Tetragonal SiZrTa2O8 from first principles

SiZrTa2O8 was derived from HfZrTi2O8 (P-4m2; itself made from HfO2 by substitution) by replacing Ti by Ta, then replacing Hf by Si.

PBE: plane-wave DFT (VASP), gave the structure
MACE-MPA-0: machine-learned potential, relaxed for itself

Computing times, on virtual CPUs of a shared server
Method | k-points | One run
PBE (VASP) | 9×9×3 | 2.6 min on 1 CPU
MACE-MPA-0 | n/a | under 1 s on 1 CPU
One run is the wall time to compute the 12-atom cell from scratch, at fixed geometry with those k-points, plus any analysis of its bands, orbitals and charges, which differs between methods.

A machine-learned potential finds that this structure, once disturbed, distorts and gains at least 168 meV per atom. The density of states is a broadened average over interpolated bands, and can be 20% or more from the value at the Fermi level itself.

The crystal is tetragonal (P-4m2). Its primitive cell in POSCAR format:
SiZrTa2O8
1.0
3.5259 0 0
0 3.5259 0
0 0 10.4357
O Ta Zr Si
8 2 1 1
Direct
0 0.5 0.34
0.5 0 0.4006
0.5 0 0.159
0 0.5 0.091
0 0.5 0.841
0.5 0 0.909
0.5 0 0.66
0 0.5 0.5994
0.5 0.5 0.2391
0.5 0.5 0.7609
0 0 0.5
0 0 0

At 0 K, MACE-MPA-0 finds it unstable, with imaginary vibration at the zone centre (down to 183i cm⁻¹).

Method | Formation energy (eV/atom) | Volume per atom (Å³) | Density of states within 0.4 eV of E_F (states/eV per atom)
PBE | −2.459 | 10.81 | 0.39
MACE-MPA-0 | −2.669 | 10.71 | n/a

It has no band gap in PBE, and the states at the Fermi level are mainly Ta d.